Orthorhombic Ba2Ni3P4 from first principles

The starting structure is that of Ba2Cu3P4 (Ibam), with Cu replaced by Ni.

Method
VASP relaxed the atoms and the lattice in PBE, with PBE PAW potentials (P, Ni_pv, Ba_sv_GW), a 520 eV cutoff, Gaussian smearing of 0.1 eV and 5×5×5 k-points along the computed cell's own vectors. The spins are collinear and spin–orbit coupling is left out, so no moment has an orbital part. An atom's moment is the part within a sphere round it, so the atoms' moments needn't add up to the cell's.

Computing times, on virtual CPUs of a shared server
Method | k-points | Work | Runs | Total CPU time
PBE (VASP) | 5×5×5 | 1 cell of 18 atoms, relaxed | 5 | 6.4 h
A total includes any relaxation, mostly from another method's geometry, and further runs for band edges, spin states, other properties or references, whose cells and meshes can differ.

The PBE formation energy is against the pure elements, each relaxed by the same method, and has no fitted corrections. In a test on known compounds, such values lay typically 0.05 eV per atom from measured enthalpies, and over 0.18 in one case of ten. It doesn't show whether the crystal is stable against other compounds.

Results
Property | Method and value
Net spin moment of the 18-atom cell | PBE gives 0.00 μB
Formation energy | PBE gives −0.753 eV/atom
Volume | PBE gives 18.73 Å³ per atom

In PBE the state given has no atom with a moment of 0.1 μB or more, and no gap or one of under 0.1 eV. Its spins started with sizes of 1.5 μB on Ni. The crystal was first relaxed from a start with parallel spins, and two other patterns of signs were then tried at that geometry. Both ended with much the same moments as the first. An order that wasn't tried may lie lower. The relaxation kept the symmetry of the atoms and their starting spins. Any distortions of under 0.02 Å were then averaged out.

Structure
The crystal is orthorhombic (Ibam). Its 18-atom cell in extended XYZ format, in Å:
18
Lattice="-4.629 6.1362 2.9672 4.629 -6.1362 2.9672 4.629 6.1362 -2.9672" pbc="T T T"
P -1.141 4.655 2.967
P 5.77 1.481 0
P 3.489 1.481 2.967
P 1.14 4.655 0
P 1.192 2.077 2.967
P 3.437 4.06 0
P 3.437 -4.06 2.967
P 1.192 10.196 0
Ni 4.629 0 1.484
Ni 0 6.136 1.484
Ni 0 8.825 1.484
Ni 0 3.447 1.484
Ni 4.629 2.689 1.484
Ni 4.629 -2.689 1.484
Ba 1.877 1.285 0
Ba 2.752 4.851 2.967
Ba 1.877 -1.285 2.967
Ba 2.752 7.421 0

Spin moments in μB, in the same order of atoms:
PBE: 0.00 0.00 0.00 0.00 0.00 0.00 0.00 0.00 0.00 0.00 0.00 0.00 0.00 0.00 0.00 0.00 0.00 0.00